Relaxed structures: Mn2NiZn

A uniaxial stress strained Mn2NiZn along [100]. Positive strain is tensile. The atoms and the rest of the lattice relaxed, so that the only stress is the imposed one.

Mn2NiZn (P4/mmm), -1% uniaxial strain along [100], spin-polarized, relaxed in PBE (VASP):
{"group": "Pmmm", "cell": {"a": 2.899, "b": 2.948, "c": 6.154}, "sites": [["Mn", "2q", 0, 0, 0.2359], ["Ni", "1f", 0.5, 0.5, 0], ["Zn", "1h", 0.5, 0.5, 0.5]]}

Mn2NiZn (P4/mmm), +1% uniaxial strain along [100], spin-polarized, relaxed in PBE (VASP):
{"group": "Pmmm", "cell": {"a": 2.911, "b": 2.958, "c": 6.117}, "sites": [["Mn", "2q", 0, 0, 0.2361], ["Ni", "1f", 0.5, 0.5, 0], ["Zn", "1h", 0.5, 0.5, 0.5]]}

Mn2NiZn (P4/mmm), +2% uniaxial strain along [100], spin-polarized, relaxed in PBE (VASP):
{"group": "Pmmm", "cell": {"a": 2.897, "b": 2.987, "c": 6.094}, "sites": [["Mn", "2q", 0, 0, 0.2363], ["Ni", "1f", 0.5, 0.5, 0], ["Zn", "1h", 0.5, 0.5, 0.5]]}

Mn2NiZn (P4/mmm), +2% uniaxial strain along [100], other dimensions held, spin-polarized, relaxed in PBE (VASP):
{"group": "Pmmm", "cell": {"a": 2.929, "b": 2.987, "c": 6.136}, "sites": [["Mn", "2q", 0, 0, 0.2355], ["Ni", "1f", 0.5, 0.5, 0], ["Zn", "1h", 0.5, 0.5, 0.5]]}
